Computed properties of CoAgGe2 (Pmc21)

This crystal was derived from CoAgSi2 (Pmc21; itself made from PtGe by substitution) by replacing Si by Ge.

Method
PBEsol: plane-wave DFT (VASP), gave the structure
PET-OMat-S: machine-learned potential, relaxed for itself

Computing times, on virtual CPUs of a shared server
Method | k-points | One run
PBEsol (VASP) | 11×6×7 | 2 min on 6 CPUs
r2SCAN+rVV10 (VASP) | 11×6×7 | 7.6 min on 4 CPUs
PET-OMat-S | n/a | under 1 s on 1 CPU
One run is the wall time to compute the 8-atom cell from scratch, at fixed geometry with those k-points, plus any analysis of its bands, orbitals and charges, which differs between methods.

The density of states is a broadened average over interpolated bands, and can be 20% or more from the value at the Fermi level itself. The properties listed below are for a state with no moment on Co.

Properties
Property | PBEsol | PET-OMat-S
Formation energy (eV/atom) | −0.068 | 0.001
Volume per atom (Å³) | 15.13 | 16.00
Bulk modulus (GPa) | n/a | 93
Density of states within 0.4 eV of E_F (states/eV per atom) | 0.45 | n/a

It has no band gap in PBEsol, and the states at the Fermi level are mainly Co d.

Stability
At 0 K, PET-OMat-S finds it unstable, with imaginary vibration in a supercell of 16 atoms (down to 49i cm⁻¹).

Structure
{"space_group": "Pmc21 (No. 26)", "abc_angstrom": [3.478, 6.296, 5.529], "angles": [90, 90, 90], "sites": [["Ge", "2a", 0, 0.2886, 0.1732], ["Ge", "2b", 0.5, 0.1208, 0.8089], ["Co", "2a", 0, 0.0605, 0.5081], ["Ag", "2b", 0.5, 0.5691, 0.0098]]}